Magnetic moments of ZrFe6Sn6 (P6/mmm)

The starting structure is Materials Project mp-1207446.

VASP relaxed the atoms and the lattice in PBE, with PBE PAW potentials (Fe_pv, Zr_sv, Sn_d), a 520 eV cutoff, Gaussian smearing of 0.1 eV and 6×6×2 k-points along the computed cell's own vectors. The spins are collinear and spin–orbit coupling is left out, so no moment has an orbital part. An atom's moment is the part within a sphere round it, so the atoms' moments needn't add up to the cell's. In a test, such moments on V to Ni lay typically 0.2 to 0.4 μB from measured ordered moments. In a test, a search of spin orders like the one below ended with antiparallel spins for three in four known antiferromagnets, and with parallel ones for seven in eight ferromagnets.

Computing times, on virtual CPUs of a shared Intel Xeon server
Method | k-points | Work | Runs | Total CPU time
PBE (VASP) | 6×6×2 | 1 cell of 26 atoms, relaxed | 7 | 5.6 h
A total includes any relaxation, mostly from another method's geometry, and further runs for band edges, spin states, other properties or references, whose cells and meshes can differ.

The PBE formation energy is against the pure elements, each relaxed by the same method, and has no fitted corrections. In a test on known compounds, such values lay typically 0.05 eV per atom from measured enthalpies, and over 0.18 in one case of ten. It doesn't show whether the crystal is stable against other compounds.

The crystal is hexagonal (P6/mmm). Its 26-atom cell in extended XYZ format, in Å:
26
Lattice="5.3692 0 0 -2.6846 4.6498 0 0 0 17.8353" pbc="T T T"
Fe -1.342 2.325 2.208
Fe -1.342 2.325 6.71
Fe 1.342 2.325 2.208
Fe 1.342 2.325 6.71
Fe 2.685 0 2.208
Fe 2.685 0 6.71
Fe -1.342 2.325 11.126
Fe -1.342 2.325 15.627
Fe 1.342 2.325 11.126
Fe 1.342 2.325 15.627
Fe 2.685 0 11.126
Fe 2.685 0 15.627
Zr 0 0 0
Zr 0 0 8.918
Sn 0 0 2.948
Sn 0 0 5.97
Sn 2.685 1.55 0
Sn 0 3.1 0
Sn 2.685 1.55 4.459
Sn 0 3.1 4.459
Sn 0 0 11.865
Sn 0 0 14.888
Sn 2.685 1.55 8.918
Sn 0 3.1 8.918
Sn 2.685 1.55 13.376
Sn 0 3.1 13.376

Spin moments in μB, in the same order of atoms:
PBE: 2.34 −2.34 2.34 −2.34 2.34 −2.34 −2.34 2.34 −2.34 2.34 −2.34 2.34 0.28 −0.28 −0.05 0.05 −0.05 −0.05 0.00 0.00 0.05 −0.05 0.05 0.05 0.00 0.00

Net spin moment of the 26-atom cell: PBE gives 0.00 μB
Formation energy: PBE gives −0.074 eV/atom
Volume: PBE gives 17.13 Å³ per atom

In PBE the state given has antiparallel spins that cancel, and no gap or one of under 0.1 eV. Its spins started with sizes of 3 μB on Fe. The cell was doubled to hold this order. The crystal was first relaxed from a start with parallel spins, and two other patterns of signs were then tried at that geometry. The lower lay 21 meV per atom of Fe below the first state, so it was relaxed in its turn and is the one given. The first had parallel spins, with a net moment of 27.14 μB for this cell. An order that wasn't tried may lie lower. The relaxation kept the symmetry of the atoms and their starting spins. Any distortions of under 0.02 Å were then averaged out.